Monoclinic Y5W2S12 from first principles

Y5W2S12 was modelled from Y5Mo2O12 (C2/m) by replacing O by S, then replacing Mo by W.

Method
r2SCAN: meta-GGA DFT (VASP), gave the structure
PBEsol: plane-wave DFT (GPAW), relaxed for itself
PET-OMat-S: machine-learned potential, relaxed for itself

Computing times, on virtual CPUs of a shared Intel Xeon server
Method | k-points | One run
r2SCAN (VASP) | 5×5×4 | not given
r2SCAN (GPAW) | 5×5×4 | 42 min on 8 CPUs
PBEsol (GPAW) | 5×5×4 | 5.1 min on 8 CPUs
MVS (VASP) | 5×5×4 | not given
PET-OMat-S | n/a | under 1 s on 1 CPU
One run is the wall time to compute the 19-atom cell from scratch, at fixed geometry with those k-points, plus any analysis of its bands, orbitals and charges, which differs between methods.

The formation energy's elemental references include the S8 molecule. The density of states is a broadened average over interpolated bands, and can be 20% or more from the value at the Fermi level itself. A review of the runs doubts the density of states from r2SCAN (VASP), PBEsol (GPAW) and MVS (VASP), as a missing or small moment may come from starting with too little spin, or none.

Structure
The crystal is monoclinic (C2/m). Its primitive cell in POSCAR format:
Y5W2S12
1.0
7.4507 -3.433 0.0537
7.4507 3.433 0.0537
-2.7577 0 8.4294
S Y W
12 5 2
Direct
0.0017 0.0017 0.2991
0.9983 0.9983 0.7009
0.4958 0.4958 0.3144
0.5042 0.5042 0.6856
0.8956 0.4018 0.0688
0.1044 0.5982 0.9312
0.5982 0.1044 0.9312
0.4018 0.8956 0.0688
0.9141 0.4194 0.5851
0.0859 0.5806 0.4149
0.5806 0.0859 0.4149
0.4194 0.9141 0.5851
0 0 0
0.3 0.3 0.1438
0.7 0.7 0.8562
0.3189 0.3189 0.6718
0.6811 0.6811 0.3282
0.7882 0.2118 0.5
0.2118 0.7882 0.5

Stability
At 0 K, PET-OMat-S finds no imaginary vibration at the zone centre.

Properties
Property | Method and value
Formation energy (eV/atom) | r2SCAN gives −1.751, PBEsol gives −1.570, PET-OMat-S gives −1.518
Volume per atom (Å³) | r2SCAN gives 22.75, PBEsol gives 22.01, PET-OMat-S gives 22.88
Bulk modulus (GPa) | PET-OMat-S gives 77
Density of states within 0.4 eV of E_F (states/eV per atom) | r2SCAN gives 0.27, PBEsol gives 0.26

It has no band gap in r2SCAN, and the states at the Fermi level are mainly W d and S p.